Relaxed structures: PtCu

Biaxial strain was applied to PtCu in the (11-20) plane. Positive strain is tensile. The atoms and the rest of the lattice relaxed, so that the only stress is the imposed one.

PtCu (R-3m), relaxed in MS1 (VASP):
{"group": "R-3m", "cell": {"a": 2.68, "c": 12.774}, "sites": [["Cu", "3b", 0, 0, 0.5], ["Pt", "3a", 0, 0, 0]]}

PtCu (R-3m), relaxed in HSE03 (our DFT code):
{"group": "R-3m", "cell": {"a": 2.704, "c": 13.017}, "sites": [["Cu", "3b", 0, 0, 0.5], ["Pt", "3a", 0, 0, 0]]}

PtCu (R-3m), +1.5% biaxial strain in the (11-20) plane, relaxed in r2SCAN (our DFT code):
{"group": "C2/m", "cell": {"a": 4.775, "b": 2.686, "c": 4.609, "beta": 110.2}, "sites": [["Cu", "2d", 0, 0.5, 0.5], ["Pt", "2a", 0, 0, 0]]}

PtCu (R-3m), +1.5% biaxial strain in the (11-20) plane, relaxed in PBEsol (our DFT code):
{"group": "C2/m", "cell": {"a": 4.744, "b": 2.669, "c": 4.595, "beta": 110.13}, "sites": [["Cu", "2d", 0, 0.5, 0.5], ["Pt", "2a", 0, 0, 0]]}

PtCu (R-3m), +1.5% biaxial strain in the (11-20) plane, relaxed in MS1 (VASP):
{"group": "C2/m", "cell": {"a": 4.712, "b": 2.653, "c": 4.599, "beta": 109.97}, "sites": [["Cu", "2d", 0, 0.5, 0.5], ["Pt", "2a", 0, 0, 0]]}

PtCu (R-3m), +1.5% biaxial strain in the (11-20) plane, relaxed in HSE03 (our DFT code):
{"group": "C2/m", "cell": {"a": 4.754, "b": 2.68, "c": 4.681, "beta": 109.79}, "sites": [["Cu", "2d", 0, 0.5, 0.5], ["Pt", "2a", 0, 0, 0]]}

PtCu (R-3m), +1.5% biaxial strain in the (11-20) plane, relaxed in HSE06 (our DFT code):
{"group": "C2/m", "cell": {"a": 4.75, "b": 2.678, "c": 4.679, "beta": 109.78}, "sites": [["Cu", "2d", 0, 0.5, 0.5], ["Pt", "2a", 0, 0, 0]]}

PtCu (R-3m), +3% biaxial strain in the (11-20) plane, relaxed in r2SCAN (our DFT code):
{"group": "C2/m", "cell": {"a": 4.845, "b": 2.661, "c": 4.677, "beta": 110.2}, "sites": [["Cu", "2d", 0, 0.5, 0.5], ["Pt", "2a", 0, 0, 0]]}

PtCu (R-3m), +3% biaxial strain in the (11-20) plane, relaxed in PBEsol (our DFT code):
{"group": "C2/m", "cell": {"a": 4.814, "b": 2.644, "c": 4.663, "beta": 110.13}, "sites": [["Cu", "2d", 0, 0.5, 0.5], ["Pt", "2a", 0, 0, 0]]}

PtCu (R-3m), +3% biaxial strain in the (11-20) plane, relaxed in MS1 (VASP):
{"group": "C2/m", "cell": {"a": 4.782, "b": 2.629, "c": 4.667, "beta": 109.97}, "sites": [["Cu", "2d", 0, 0.5, 0.5], ["Pt", "2a", 0, 0, 0]]}

PtCu (R-3m), +3% biaxial strain in the (11-20) plane, relaxed in HSE03 (our DFT code):
{"group": "C2/m", "cell": {"a": 4.825, "b": 2.66, "c": 4.75, "beta": 109.79}, "sites": [["Cu", "2d", 0, 0.5, 0.5], ["Pt", "2a", 0, 0, 0]]}

PtCu (R-3m), +3% biaxial strain in the (11-20) plane, relaxed in HSE06 (our DFT code):
{"group": "C2/m", "cell": {"a": 4.821, "b": 2.658, "c": 4.748, "beta": 109.78}, "sites": [["Cu", "2d", 0, 0.5, 0.5], ["Pt", "2a", 0, 0, 0]]}

PtCu (R-3m), +4.5% biaxial strain in the (11-20) plane, relaxed in r2SCAN (our DFT code):
{"group": "C2/m", "cell": {"a": 4.916, "b": 2.64, "c": 4.745, "beta": 110.2}, "sites": [["Cu", "2d", 0, 0.5, 0.5], ["Pt", "2a", 0, 0, 0]]}

PtCu (R-3m), +4.5% biaxial strain in the (11-20) plane, relaxed in PBEsol (our DFT code):
{"group": "C2/m", "cell": {"a": 4.884, "b": 2.624, "c": 4.731, "beta": 110.13}, "sites": [["Cu", "2d", 0, 0.5, 0.5], ["Pt", "2a", 0, 0, 0]]}

PtCu (R-3m), +4.5% biaxial strain in the (11-20) plane, relaxed in MS1 (VASP):
{"group": "C2/m", "cell": {"a": 4.852, "b": 2.61, "c": 4.735, "beta": 109.97}, "sites": [["Cu", "2d", 0, 0.5, 0.5], ["Pt", "2a", 0, 0, 0]]}

PtCu (R-3m), +4.5% biaxial strain in the (11-20) plane, relaxed in HSE03 (our DFT code):
{"group": "C2/m", "cell": {"a": 4.895, "b": 2.643, "c": 4.819, "beta": 109.79}, "sites": [["Cu", "2d", 0, 0.5, 0.5], ["Pt", "2a", 0, 0, 0]]}

PtCu (R-3m), +4.5% biaxial strain in the (11-20) plane, relaxed in HSE06 (our DFT code):
{"group": "C2/m", "cell": {"a": 4.891, "b": 2.641, "c": 4.817, "beta": 109.78}, "sites": [["Cu", "2d", 0, 0.5, 0.5], ["Pt", "2a", 0, 0, 0]]}

PtCu (R-3m), +4.5% biaxial strain in the (11-20) plane, relaxed in optB88-vdW (CP2K):
{"group": "C2/m", "cell": {"a": 4.984, "b": 2.675, "c": 4.825, "beta": 110.14}, "sites": [["Cu", "2d", 0, 0.5, 0.5], ["Pt", "2a", 0, 0, 0]]}

PtCu (R-3m), +4.5% biaxial strain in the (11-20) plane, other dimensions held, relaxed in r2SCAN (our DFT code):
{"group": "C2/m", "cell": {"a": 4.916, "b": 2.716, "c": 4.745, "beta": 110.2}, "sites": [["Cu", "2d", 0, 0.5, 0.5], ["Pt", "2a", 0, 0, 0]]}

PtCu (R-3m), +4.5% biaxial strain in the (11-20) plane, other dimensions held, relaxed in PBEsol (our DFT code):
{"group": "C2/m", "cell": {"a": 4.884, "b": 2.698, "c": 4.731, "beta": 110.13}, "sites": [["Cu", "2d", 0, 0.5, 0.5], ["Pt", "2a", 0, 0, 0]]}

PtCu (R-3m), +4.5% biaxial strain in the (11-20) plane, other dimensions held, relaxed in MS1 (VASP):
{"group": "C2/m", "cell": {"a": 4.852, "b": 2.68, "c": 4.735, "beta": 109.97}, "sites": [["Cu", "2d", 0, 0.5, 0.5], ["Pt", "2a", 0, 0, 0]]}

PtCu (R-3m), +4.5% biaxial strain in the (11-20) plane, other dimensions held, relaxed in HSE03 (our DFT code):
{"group": "C2/m", "cell": {"a": 4.895, "b": 2.704, "c": 4.819, "beta": 109.79}, "sites": [["Cu", "2d", 0, 0.5, 0.5], ["Pt", "2a", 0, 0, 0]]}

PtCu (R-3m), +4.5% biaxial strain in the (11-20) plane, other dimensions held, relaxed in HSE06 (our DFT code):
{"group": "C2/m", "cell": {"a": 4.891, "b": 2.702, "c": 4.817, "beta": 109.78}, "sites": [["Cu", "2d", 0, 0.5, 0.5], ["Pt", "2a", 0, 0, 0]]}
